Relaxed structures: GaAl4AsSb4

Films of GaAl4AsSb4 with (11-20) faces were cut to different thicknesses. Each has the bulk's composition, and bare surfaces. Indices refer to the conventional cell of the ordered crystal (R3m). The in-plane lattice was held at the bulk's, and all atoms relaxed.

The (11-20) surface of GaAl4AsSb4 (R3m), 4.3 Å film, relaxed in r2SCAN:
20
Lattice="17.7163 -0.0009 0 -1.0453 7.3813 0 0 0 15.1455" pbc="T T F"
Sb 16.506 1.231 6.173
Sb 1.928 4.292 6.17
Sb 12.292 5.581 6.191
Sb 5.073 7.326 6.178
As 9.204 2.755 6.535
Al 14.213 0.462 7.272
Al -0.352 3.494 7.279
Ga 9.993 4.929 7.304
Al 2.789 6.546 7.29
Al 7.018 2.132 7.382
Ga 10.516 1.238 7.842
Al 6.496 5.823 7.763
Al 3.312 2.855 7.856
Al 13.691 4.152 7.874
Al -0.875 7.185 7.866
As 8.681 6.445 8.61
Sb 2.45 0.601 8.976
Sb 12.815 1.89 8.954
Sb 5.596 3.636 8.968
Sb 15.983 4.922 8.973

The (11-20) surface of GaAl4AsSb4 (R3m), 4.3 Å film, relaxed in PBEsol:
20
Lattice="17.6681 0 0 -1.0421 7.3585 0 0 0 15.1455" pbc="T T F"
Sb 16.456 1.234 6.159
Sb 1.908 4.296 6.157
Sb 12.258 5.566 6.18
Sb 5.047 7.314 6.167
As 9.175 2.749 6.511
Al 14.19 0.445 7.299
Al -0.337 3.467 7.313
Ga 9.969 4.915 7.312
Al 2.787 6.523 7.323
Al 6.999 2.124 7.4
Al 6.478 5.803 7.745
Ga 10.49 1.235 7.833
Al 3.308 2.843 7.823
Al 13.669 4.124 7.846
Al -0.858 7.146 7.832
As 8.654 6.428 8.634
Sb 2.429 0.617 8.988
Sb 12.779 1.887 8.965
Sb 5.568 3.635 8.978
Sb 15.935 4.914 8.987

The (11-20) surface of GaAl4AsSb4 (R3m), 6.4 Å film, relaxed in r2SCAN:
30
Lattice="17.7163 -0.0009 0 -1.0453 7.3813 0 0 0 17.291" pbc="T T F"
Sb 16.672 1.055 6.198
Sb 2.126 4.052 6.2
Sb 12.375 5.471 6.206
Sb 5.362 7.009 6.209
As 9.386 2.625 6.464
Al 14.17 0.532 6.899
Al 7.074 2.075 6.945
Al -0.372 3.515 6.898
Al 2.853 6.499 6.901
Ga 9.92 4.96 7.034
Al 17.511 0.224 8.645
Sb 2.485 0.555 8.645
Ga 10.13 1.604 8.645
Sb 12.79 1.981 8.645
Al 2.957 3.209 8.645
Sb 5.638 3.524 8.645
Al 13.246 4.638 8.645
Sb 15.938 4.959 8.645
Al 6.224 6.151 8.645
As 8.703 6.431 8.645
Al 7.074 2.075 10.346
Ga 9.92 4.96 10.257
Al 14.17 0.532 10.392
Al -0.372 3.515 10.393
Al 2.853 6.499 10.39
As 9.386 2.625 10.827
Sb 16.672 1.055 11.093
Sb 2.126 4.052 11.091
Sb 12.375 5.471 11.085
Sb 5.362 7.009 11.082

The (11-20) surface of GaAl4AsSb4 (R3m), 6.4 Å film, relaxed in PBEsol:
30
Lattice="17.6681 0 0 -1.0421 7.3585 0 0 0 17.291" pbc="T T F"
Sb 16.635 1.045 6.193
Sb 2.122 4.032 6.199
Sb 12.344 5.453 6.2
Sb 5.356 6.971 6.206
As 9.375 2.609 6.456
Al 14.144 0.525 6.936
Al -0.367 3.495 6.938
Al 2.857 6.467 6.94
Al 7.064 2.053 6.977
Ga 9.898 4.943 7.05
Al 17.447 0.252 8.645
Sb 2.467 0.569 8.645
Ga 10.086 1.607 8.645
Sb 12.743 1.995 8.645
Al 2.931 3.222 8.645
Sb 5.612 3.521 8.645
Al 13.184 4.655 8.645
Sb 15.875 4.965 8.645
Al 6.193 6.146 8.645
As 8.675 6.42 8.645
Ga 9.898 4.943 10.241
Al 7.064 2.053 10.314
Al 14.144 0.525 10.355
Al -0.367 3.495 10.353
Al 2.857 6.467 10.351
As 9.375 2.609 10.835
Sb 16.635 1.045 11.098
Sb 2.122 4.032 11.092
Sb 12.344 5.453 11.091
Sb 5.356 6.971 11.085

The (11-20) surface of GaAl4AsSb4 (R3m), 8.6 Å film, relaxed in r2SCAN:
40
Lattice="17.7163 -0.0009 0 -1.0453 7.3813 0 0 0 19.4365" pbc="T T F"
Sb 16.647 1.054 6.133
Sb 2.158 4.041 6.136
Sb 5.361 7.031 6.143
Sb 12.355 5.466 6.16
As 9.404 2.621 6.563
Al 14.2 0.468 6.989
Al -0.294 3.448 6.965
Al 2.905 6.442 6.975
Al 7.112 2.023 7.075
Ga 9.978 4.935 7.191
Al 17.576 0.132 8.474
Al 3.038 3.12 8.497
Al 13.367 4.535 8.464
Al 6.274 6.086 8.485
Ga 10.201 1.535 8.644
Sb 2.519 0.496 8.677
Sb 12.848 1.919 8.727
Sb 5.689 3.485 8.724
Sb 16.026 4.888 8.682
As 8.729 6.389 8.723
As 9.251 2.699 10.713
Sb 12.325 5.61 10.709
Sb 5.167 7.176 10.712
Sb 16.548 1.197 10.755
Sb 1.996 4.187 10.759
Ga 9.678 5.226 10.793
Al 2.515 6.811 10.939
Al 13.89 0.844 10.972
Al 6.796 2.395 10.952
Al 17.053 3.822 10.962
Ga 10.501 1.245 12.245
Al 13.677 4.158 12.447
Al 6.589 5.714 12.362
Al 3.427 2.751 12.462
Al -0.817 7.138 12.472
As 8.882 6.312 12.874
Sb 2.68 0.35 13.301
Sb 12.877 1.775 13.277
Sb 5.884 3.341 13.294
Sb 16.124 4.744 13.304

The (11-20) surface of GaAl4AsSb4 (R3m), 8.6 Å film, relaxed in PBEsol:
40
Lattice="17.6681 0 0 -1.0421 7.3585 0 0 0 19.4365" pbc="T T F"
Sb 16.602 1.051 6.124
Sb 2.157 4.027 6.13
Sb 12.323 5.452 6.149
Sb 5.343 7.009 6.132
As 9.388 2.607 6.566
Al 14.179 0.45 7.045
Al -0.272 3.417 7.02
Al 2.912 6.405 7.032
Al 7.1 1.998 7.132
Ga 9.965 4.916 7.218
Al 17.514 0.143 8.465
Al 3.018 3.122 8.492
Al 13.325 4.533 8.451
Al 6.247 6.078 8.47
Sb 2.499 0.504 8.696
Ga 10.168 1.529 8.654
Sb 15.976 4.881 8.7
As 8.701 6.375 8.73
Sb 12.807 1.924 8.751
Sb 5.663 3.485 8.751
Sb 16.497 1.202 10.737
As 9.222 2.695 10.706
Sb 1.978 4.183 10.74
Sb 12.286 5.603 10.685
Sb 5.142 7.165 10.686
Ga 9.647 5.209 10.783
Al 2.497 6.801 10.944
Al 13.846 0.853 10.986
Al 6.768 2.399 10.966
Al 16.993 3.823 10.972
Ga 10.486 1.236 12.218
Al 6.579 5.677 12.305
Al 3.433 2.725 12.404
Al 13.658 4.13 12.392
Al -0.793 7.096 12.416
As 8.867 6.286 12.87
Sb 2.678 0.347 13.306
Sb 12.844 1.773 13.288
Sb 5.864 3.33 13.305
Sb 16.081 4.73 13.312
